Relaxed structures: Ba2CaWS6

Biaxial strain was applied to Ba2CaWS6 in the (100) plane. Positive strain is tensile. The atoms and the rest of the lattice relaxed, so that the only stress is the imposed one.

Ba2CaWS6 (I4/m), relaxed in PBEsol (GPAW):
{"group": "I4/m", "cell": {"a": 6.888, "c": 10.256}, "sites": [["Ba", "4d", 0, 0.5, 0.25], ["Ca", "2a", 0, 0, 0], ["S", "4e", 0, 0, 0.2657], ["S", "8h", 0.17, 0.2971, 0.5], ["W", "2b", 0, 0, 0.5]]}

Ba2CaWS6 (I4/m), relaxed in vdW-DF2 (SIESTA):
{"group": "I4/m", "cell": {"a": 7.135, "c": 10.623}, "sites": [["Ba", "4d", 0, 0.5, 0.25], ["Ca", "2a", 0, 0, 0], ["S", "4e", 0, 0, 0.2658], ["S", "8h", 0.1722, 0.2929, 0.5], ["W", "2b", 0, 0, 0.5]]}

Ba2CaWS6 (I4/m), +1% biaxial strain in the (100) plane, relaxed in PBEsol (GPAW):
{"group": "C2/m", "cell": {"a": 9.718, "b": 10.359, "c": 6.816, "beta": 134.29}, "sites": [["Ba", "4h", 0, 0.2501, 0.5], ["Ca", "2a", 0, 0, 0], ["S", "4g", 0, 0.2665, 0], ["S", "4i", 0.1672, 0.5, 0.8659], ["S", "4i", 0.2046, 0, 0.5359], ["W", "2b", 0, 0.5, 0]]}

Ba2CaWS6 (I4/m), +1% biaxial strain in the (100) plane, relaxed in vdW-DF2 (SIESTA):
{"group": "C2/m", "cell": {"a": 10.074, "b": 10.731, "c": 7.066, "beta": 134.33}, "sites": [["Ba", "4h", 0, 0.2502, 0.5], ["Ca", "2a", 0, 0, 0], ["S", "4g", 0, 0.2661, 0], ["S", "4i", 0.17, 0.5, 0.8739], ["S", "4i", 0.2088, 0, 0.5377], ["W", "2b", 0, 0.5, 0]]}

Ba2CaWS6 (I4/m), +2% biaxial strain in the (100) plane, relaxed in PBEsol (GPAW):
{"group": "C2/m", "cell": {"a": 9.7, "b": 10.461, "c": 6.749, "beta": 133.6}, "sites": [["Ba", "4h", 0, 0.2504, 0.5], ["Ca", "2a", 0, 0, 0], ["S", "4g", 0, 0.2674, 0], ["S", "4i", 0.1649, 0.5, 0.8596], ["S", "4i", 0.2065, 0, 0.5387], ["W", "2b", 0, 0.5, 0]]}

Ba2CaWS6 (I4/m), +2% biaxial strain in the (100) plane, relaxed in vdW-DF2 (SIESTA):
{"group": "C2/m", "cell": {"a": 10.062, "b": 10.837, "c": 7.002, "beta": 133.68}, "sites": [["Ba", "4h", 0, 0.2504, 0.5], ["Ca", "2a", 0, 0, 0], ["S", "4g", 0, 0.2665, 0], ["S", "4i", 0.1679, 0.5, 0.8689], ["S", "4i", 0.2105, 0, 0.5405], ["W", "2b", 0, 0.5, 0]]}

Ba2CaWS6 (I4/m), +3% biaxial strain in the (100) plane, relaxed in PBEsol (GPAW):
{"group": "C2/m", "cell": {"a": 9.689, "b": 10.564, "c": 6.688, "beta": 132.93}, "sites": [["Ba", "4h", 0, 0.2509, 0.5], ["Ca", "2a", 0, 0, 0], ["S", "4g", 0, 0.2684, 0], ["S", "4i", 0.1629, 0.5, 0.8541], ["S", "4i", 0.2084, 0, 0.5415], ["W", "2b", 0, 0.5, 0]]}

Ba2CaWS6 (I4/m), +3% biaxial strain in the (100) plane, relaxed in vdW-DF2 (SIESTA):
{"group": "C2/m", "cell": {"a": 10.057, "b": 10.944, "c": 6.943, "beta": 133.06}, "sites": [["Ba", "4h", 0, 0.2509, 0.5], ["Ca", "2a", 0, 0, 0], ["S", "4g", 0, 0.2669, 0], ["S", "4i", 0.1661, 0.5, 0.8643], ["S", "4i", 0.2123, 0, 0.5433], ["W", "2b", 0, 0.5, 0]]}

Ba2CaWS6 (I4/m), +3% biaxial strain in the (100) plane, other dimensions held, relaxed in PBEsol (GPAW):
{"group": "C2/m", "cell": {"a": 9.888, "b": 10.564, "c": 6.888, "beta": 134.15}, "sites": [["Ba", "4h", 0, 0.2506, 0.5], ["Ca", "2a", 0, 0, 0], ["S", "4g", 0, 0.269, 0], ["S", "4i", 0.1658, 0.5, 0.8665], ["S", "4i", 0.2081, 0, 0.5398], ["W", "2b", 0, 0.5, 0]]}

Ba2CaWS6 (I4/m), +3% biaxial strain in the (100) plane, other dimensions held, relaxed in vdW-DF2 (SIESTA):
{"group": "C2/m", "cell": {"a": 10.242, "b": 10.944, "c": 7.134, "beta": 134.15}, "sites": [["Ba", "4h", 0, 0.2506, 0.5], ["Ca", "2a", 0, 0, 0], ["S", "4g", 0, 0.268, 0], ["S", "4i", 0.1679, 0.5, 0.8732], ["S", "4i", 0.2117, 0, 0.5418], ["W", "2b", 0, 0.5, 0]]}
